Crystal record: PbSrHfS4 (Cmmm)

PbSrHfS4 was derived from BaSrHfS4 (I4mm) by rearranging the Sr and Ba atoms into a pattern of space group Cmmm, then replacing Ba by Pb.

Structure relaxed by HSE06 in our DFT code. Also run on that structure: r2SCAN+SOC (our DFT code). Relaxed separately: r2SCAN (our DFT code).

Computing times, on virtual CPUs of a shared Intel Xeon server
Method | k-points | One run
HSE06 (our DFT code) | 4×4×4 | 97 s on 4 CPUs
r2SCAN (our DFT code) | 4×4×4 | 2 min on 1 CPU
r2SCAN+SOC (our DFT code) | 4×4×4 | 2.6 min on 4 CPUs
HISS (our DFT code) | 3×3×3 | 67 s on 2 CPUs
One run is the wall time to compute the 14-atom cell from scratch, at fixed geometry with those k-points, plus any analysis of its bands, orbitals and charges, which differs between methods. Semilocal runs correct the energies, forces and stresses of HISS (our DFT code) for a coarse k-mesh, and a single run's time leaves them out.

A machine-learned potential finds that this structure, once disturbed, distorts and gains at least 67 meV per atom. The formation energy's elemental references include the S8 molecule.

The crystal is orthorhombic (Cmmm). Its primitive cell in extended XYZ format, in Å:
14
Lattice="-6.935 0 0 0 0 -6.924 3.4675 -7.4969 0" pbc="T T T"
S -3.468 -0.4 0
S 0 -0.439 -3.462
S -3.468 -2.806 -3.462
S 0 -2.845 0
S -1.757 -5.371 -1.719
S 1.757 -5.371 -5.205
S 1.757 -5.371 -1.719
S -1.757 -5.371 -5.205
Sr -3.468 -3.275 0
Sr -3.468 -7.466 0
Pb 0 -3.153 -3.462
Pb -3.468 -0.092 -3.462
Hf -3.468 -5.371 -3.462
Hf 0 -5.371 0

Hf has 6 S at 2.44 to 2.56 Å.

Property | Method and value
Band gap (eV) | HSE06 gives 1.58, r2SCAN gives 1.13, r2SCAN+SOC gives 1.12
Formation energy (eV/atom) | HSE06 gives −1.449, r2SCAN gives −1.567
Volume per atom (Å³) | HSE06 gives 25.71, r2SCAN gives 25.74

In HSE06 the gap is nearly direct in this ordered cell. Local-orbital PBEsol in the program SIESTA disagrees on the band gap, giving 0.60 eV. PBEsol in our DFT code disagrees on the band gap, giving 0.62 eV.

At 0 K, the machine-learned potential PET-OMat-S finds it unstable, with imaginary vibration at the zone centre (down to 113i cm⁻¹).